Relaxed structures: YRhZn4

One point defect at a time was put into YRhZn4: Zn vacancy; Rh vacancy. The perfect cell has 24 atoms. Its lattice was held, and the atoms relaxed.

A neutral Zn vacancy in YRhZn4 (F-43m), 24-atom cell, relaxed in r2SCAN (our DFT code):
{"group": "R3m", "cell": {"a": 10.154, "c": 12.437}, "sites": [["Rh", "3a", 0, 0, 0.7535], ["Rh", "9b", 0.0121, 0.5061, 0.7492], ["Y", "3a", 0, 0, 0.0024], ["Y", "9b", 0.0045, 0.5023, 0.0001], ["Zn", "9b", 0.0019, 0.501, 0.3763], ["Zn", "9b", 0.0801, 0.1602, 0.5355], ["Zn", "9b", 0.1668, 0.0834, 0.2127], ["Zn", "18c", 0.0014, 0.2516, 0.8743]]}

A neutral Zn vacancy in YRhZn4 (F-43m), 24-atom cell, relaxed in PBEsol (GPAW):
{"group": "R3m", "cell": {"a": 10.084, "c": 12.35}, "sites": [["Rh", "3a", 0, 0, 0.754], ["Rh", "9b", 0.0111, 0.5055, 0.7495], ["Y", "3a", 0, 0, 0.0036], ["Y", "9b", 0.0015, 0.5007, 0.9994], ["Zn", "9b", 0.0013, 0.5007, 0.3764], ["Zn", "9b", 0.0803, 0.1607, 0.5327], ["Zn", "9b", 0.1666, 0.0833, 0.2153], ["Zn", "18c", 0.0011, 0.2512, 0.8744]]}

A neutral Rh vacancy in YRhZn4 (F-43m), 24-atom cell, relaxed in r2SCAN (our DFT code):
{"group": "P-43m", "cell": {"a": 7.18}, "sites": [["Rh", "3c", 0, 0.5, 0.5], ["Y", "4e", 0.244, 0.244, 0.756], ["Zn", "4e", 0.3757, 0.3757, 0.3757], ["Zn", "12i", 0.1299, 0.1299, 0.3786]]}

A neutral Rh vacancy in YRhZn4 (F-43m), 24-atom cell, relaxed in PBEsol (GPAW):
{"group": "P-43m", "cell": {"a": 7.131}, "sites": [["Rh", "3c", 0, 0.5, 0.5], ["Y", "4e", 0.2442, 0.2442, 0.7558], ["Zn", "4e", 0.3757, 0.3757, 0.3757], ["Zn", "12i", 0.1295, 0.1295, 0.3784]]}
